Relaxed structures: MnFe2

Biaxial strain was applied to MnFe2 in the (010) plane. Positive strain is tensile. The atoms and the rest of the lattice relaxed, so that the only stress is the imposed one.

MnFe2 (C2/m), -0.8% biaxial strain in the (010) plane, spin-polarized, relaxed in PBEsol (VASP):
{"group": "C2/m", "cell": {"a": 7.653, "b": 3.468, "c": 2.43, "beta": 107.28}, "sites": [["Fe", "4i", 0.1687, 0.5, 0.6634], ["Mn", "2a", 0, 0, 0]]}

MnFe2 (C2/m), -1.6% biaxial strain in the (010) plane, spin-polarized, relaxed in PBEsol (VASP):
{"group": "C2/m", "cell": {"a": 7.591, "b": 3.492, "c": 2.411, "beta": 107.28}, "sites": [["Fe", "4i", 0.1686, 0.5, 0.6638], ["Mn", "2a", 0, 0, 0]]}

MnFe2 (C2/m), -2.4% biaxial strain in the (010) plane, spin-polarized, relaxed in PBEsol (VASP):
{"group": "C2/m", "cell": {"a": 7.529, "b": 3.516, "c": 2.391, "beta": 107.28}, "sites": [["Fe", "4i", 0.1686, 0.5, 0.6641], ["Mn", "2a", 0, 0, 0]]}

MnFe2 (C2/m), -2.4% biaxial strain in the (010) plane, other dimensions held, spin-polarized, relaxed in PBEsol (VASP):
{"group": "C2/m", "cell": {"a": 7.529, "b": 3.441, "c": 2.391, "beta": 107.28}, "sites": [["Fe", "4i", 0.1684, 0.5, 0.6644], ["Mn", "2a", 0, 0, 0]]}
